Crystal record: CrFe5Pt (R3m)

This crystal was built from MnFe5Ni (R3m; itself made from Fe by substitution) by replacing Mn by Cr, then replacing Ni by Pt.

Structure relaxed by PBEsol in our DFT code. Also run on that structure: SOGGA11 (VASP). Relaxed separately: the machine-learned potential SevenNet-l3i5.

Computing times, on virtual CPUs of a shared AMD EPYC server
Method | k-points | One run
PBEsol (our DFT code) | 17×17×17 | 3.2 min on 6 CPUs
SOGGA11 (VASP) | 17×17×17 | not given
r2SCAN (our DFT code) | 17×17×17 | 3.5 min on 4 CPUs
SevenNet-l3i5 | n/a | under 1 s on 1 CPU
PBEsol+DMFT (w2dynamics) | 14×14×14 | not given
One run is the wall time to compute the 7-atom cell from scratch, at fixed geometry with those k-points, plus any analysis of its bands, orbitals and charges, which differs between methods. DMFT's k-points and times are for primitive cells, which can have fewer atoms, and one run covers its bands and all the iterations of its loop.

A machine-learned potential finds that this structure, once disturbed, distorts and gains at least 75 meV per atom. SOGGA11 is a GGA of the Minnesota family, which keeps the gradient expansion to second order and was otherwise fitted to molecules. The density of states is a broadened average over interpolated bands, and can be 20% or more from the value at the Fermi level itself. Bulk CrFe5Pt was computed with parallel spins. At its relaxed geometry under PBEsol, the lower of two antiparallel starts ends within 15 meV per magnetic atom, so the true order is left open.

{"space_group": "R3m (No. 160, hexagonal axes)", "abc_angstrom": [2.586, 2.586, 42.683], "angles": [90, 90, 120], "sites": [["Cr", "3a", 0, 0, 0.0009], ["Fe", "3a", 0, 0, 0.2896], ["Fe", "3a", 0, 0, 0.5759], ["Fe", "3a", 0, 0, 0.1388], ["Fe", "3a", 0, 0, 0.4249], ["Fe", "3a", 0, 0, 0.7126], ["Pt", "3a", 0, 0, 0.8573]]}

Property | PBEsol | SevenNet-l3i5 | SOGGA11
Formation energy (eV/atom) | 0.140 | −0.033 | n/a
Spin moment per atom (μB) | 1.47 | n/a | 1.20
Volume per atom (Å³) | 11.77 | 12.21 | n/a
Bulk modulus (GPa) | n/a | 244 | n/a
Density of states at E_F (states/eV per atom) | 1.30 | n/a | 1.65

It has no band gap in PBEsol, and the states at the Fermi level are mainly Fe d. Dynamical mean-field theory (PBEsol+DMFT in w2dynamics; U = 4.5 eV and J = 0.7 eV on Cr d; U = 6.6 eV and J = 0.82 eV on Fe d) describes the paramagnet at 600 K. Such results depend on U and J. The paramagnet is a metal whose quasiparticles are damped, so its mass enhancement is rough. It has a mass enhancement of 3.3 and unscreened d moments of up to 1.9 μB.

At 0 K, r2SCAN in our DFT code finds no imaginary vibration at the zone centre. In PBEsol it is unstable against its elements.